Relaxed structures: Zr6AuSn

In Zr6AuSn, one Sn atom in 4 was replaced by Ga, Cd or In. All runs used one cell of 32 atoms, in which the atoms and the lattice relaxed.

Zr6AuSn (Pm-3), relaxed in r2SCAN+D3(BJ):
{"group": "Pm-3", "cell": {"a": 5.53}, "sites": [["Au", "1a", 0, 0, 0], ["Sn", "1b", 0.5, 0.5, 0.5], ["Zr", "6g", 0, 0.2446, 0.5]]}

Ga substituting for Sn in Zr6AuSn (Pm-3), 1 in 4, relaxed in r2SCAN:
{"group": "Im-3", "cell": {"a": 11.091}, "sites": [["Au", "8c", 0.25, 0.25, 0.25], ["Ga", "2a", 0, 0, 0], ["Sn", "6b", 0, 0, 0.5], ["Zr", "24g", 0, 0.2468, 0.1264], ["Zr", "24g", 0, 0.2503, 0.3721]]}

Ga substituting for Sn in Zr6AuSn (Pm-3), 1 in 4, relaxed in PBEsol:
{"group": "Im-3", "cell": {"a": 10.962}, "sites": [["Au", "8c", 0.25, 0.25, 0.25], ["Ga", "2a", 0, 0, 0], ["Sn", "6b", 0, 0, 0.5], ["Zr", "24g", 0, 0.2467, 0.1262], ["Zr", "24g", 0, 0.2503, 0.3723]]}

Ga substituting for Sn in Zr6AuSn (Pm-3), 1 in 4, relaxed in r2SCAN+D3(BJ):
{"group": "Im-3", "cell": {"a": 11.026}, "sites": [["Au", "8c", 0.25, 0.25, 0.25], ["Ga", "2a", 0, 0, 0], ["Sn", "6b", 0, 0, 0.5], ["Zr", "24g", 0, 0.2468, 0.1264], ["Zr", "24g", 0, 0.2504, 0.372]]}

Ga substituting for Sn in Zr6AuSn (Pm-3), 1 in 4, relaxed in HSE06:
{"group": "Im-3", "cell": {"a": 11.079}, "sites": [["Au", "8c", 0.25, 0.25, 0.25], ["Ga", "2a", 0, 0, 0], ["Sn", "6b", 0, 0, 0.5], ["Zr", "24g", 0, 0.2472, 0.1268], ["Zr", "24g", 0, 0.2503, 0.3718]]}

Cd substituting for Sn in Zr6AuSn (Pm-3), 1 in 4, relaxed in r2SCAN:
{"group": "Im-3", "cell": {"a": 11.119}, "sites": [["Au", "8c", 0.25, 0.25, 0.25], ["Cd", "2a", 0, 0, 0], ["Sn", "6b", 0, 0, 0.5], ["Zr", "24g", 0, 0.25, 0.1273], ["Zr", "24g", 0, 0.2501, 0.3725]]}

Cd substituting for Sn in Zr6AuSn (Pm-3), 1 in 4, relaxed in PBEsol:
{"group": "Im-3", "cell": {"a": 10.988}, "sites": [["Au", "8c", 0.25, 0.25, 0.25], ["Cd", "2a", 0, 0, 0], ["Sn", "6b", 0, 0, 0.5], ["Zr", "24g", 0, 0.25, 0.127], ["Zr", "24g", 0, 0.2501, 0.3727]]}

Cd substituting for Sn in Zr6AuSn (Pm-3), 1 in 4, relaxed in r2SCAN+D3(BJ):
{"group": "Im-3", "cell": {"a": 11.054}, "sites": [["Au", "8c", 0.25, 0.25, 0.25], ["Cd", "2a", 0, 0, 0], ["Sn", "6b", 0, 0, 0.5], ["Zr", "24g", 0, 0.2499, 0.1274], ["Zr", "24g", 0, 0.25, 0.3724]]}

Cd substituting for Sn in Zr6AuSn (Pm-3), 1 in 4, relaxed in HSE06:
{"group": "Im-3", "cell": {"a": 11.107}, "sites": [["Au", "8c", 0.25, 0.25, 0.25], ["Cd", "2a", 0, 0, 0], ["Sn", "6b", 0, 0, 0.5], ["Zr", "24g", 0, 0.25, 0.3723], ["Zr", "24g", 0, 0.2502, 0.1277]]}

In substituting for Sn in Zr6AuSn (Pm-3), 1 in 4, relaxed in r2SCAN:
{"group": "Im-3", "cell": {"a": 11.126}, "sites": [["Au", "8c", 0.25, 0.25, 0.25], ["In", "2a", 0, 0, 0], ["Sn", "6b", 0, 0, 0.5], ["Zr", "24g", 0, 0.25, 0.3724], ["Zr", "24g", 0, 0.2504, 0.1275]]}

In substituting for Sn in Zr6AuSn (Pm-3), 1 in 4, relaxed in PBEsol:
{"group": "Im-3", "cell": {"a": 10.996}, "sites": [["Au", "8c", 0.25, 0.25, 0.25], ["In", "2a", 0, 0, 0], ["Sn", "6b", 0, 0, 0.5], ["Zr", "24g", 0, 0.25, 0.3727], ["Zr", "24g", 0, 0.2503, 0.1273]]}

In substituting for Sn in Zr6AuSn (Pm-3), 1 in 4, relaxed in r2SCAN+D3(BJ):
{"group": "Im-3", "cell": {"a": 11.061}, "sites": [["Au", "8c", 0.25, 0.25, 0.25], ["In", "2a", 0, 0, 0], ["Sn", "6b", 0, 0, 0.5], ["Zr", "24g", 0, 0.25, 0.3724], ["Zr", "24g", 0, 0.2503, 0.1276]]}

In substituting for Sn in Zr6AuSn (Pm-3), 1 in 4, relaxed in HSE06:
{"group": "Im-3", "cell": {"a": 11.112}, "sites": [["Au", "8c", 0.25, 0.25, 0.25], ["In", "2a", 0, 0, 0], ["Sn", "6b", 0, 0, 0.5], ["Zr", "24g", 0, 0.25, 0.3721], ["Zr", "24g", 0, 0.2505, 0.1278]]}
